Computed properties of Sn6As3I2Cl (C2/m)

Sn6As3I2Cl was derived from Sn2AsCl (R-3m; itself made from SnSe by substitution) by replacing 66.7% of the Cl by I in an ordered pattern.

The DFT code relaxed the cell in PBE, with the DFT code's soft PAW datasets, plane waves to 420 eV, Gaussian smearing of 0.1 eV. A copy was also relaxed with the machine-learned potential MACE-MPA-0.

Computing times, on virtual CPUs of a shared Intel Xeon (Granite Rapids) server
Method | k-points | One run
PBE | 5×5×4 | 3.3 min on 1 CPU
MACE-MPA-0 | n/a | under 1 s on 1 CPU
One run is the wall time to compute the 12-atom cell from scratch, at fixed geometry with those k-points, plus any analysis of its bands, orbitals and charges, which differs between methods.

The density of states is a broadened average over interpolated bands, and can be 20% or more from the value at the Fermi level itself. The formation energy's elemental references include the I2 molecule.

The crystal is monoclinic, C2/m (No. 12), with a = 7.487 Å, b = 12.986 Å, c = 7.944 Å, β = 108.4°. Its sites are I 4h (0, 0.1655, 1/2); Cl 2d (0, 1/2, 1/2); As 4g (0, 0.3293, 0), 2a (0, 0, 0); Sn 8j (0.238, 0.1634, 0.204), 4i (0.727, 0, 0.201).

Property | Method and value
Formation energy (eV/atom) | PBE gives −0.270, MACE-MPA-0 gives −0.283
Volume per atom (Å³) | PBE gives 30.53, MACE-MPA-0 gives 30.40
Bulk modulus (GPa) | MACE-MPA-0 gives 32
Density of states within 0.4 eV of E_F (states/eV per atom) | PBE gives 0.15

It has no band gap in PBE, and the states at the Fermi level are mainly Sn p and As p.

At 0 K, PBE finds it unstable, with imaginary vibration at the zone centre (down to 62i cm⁻¹).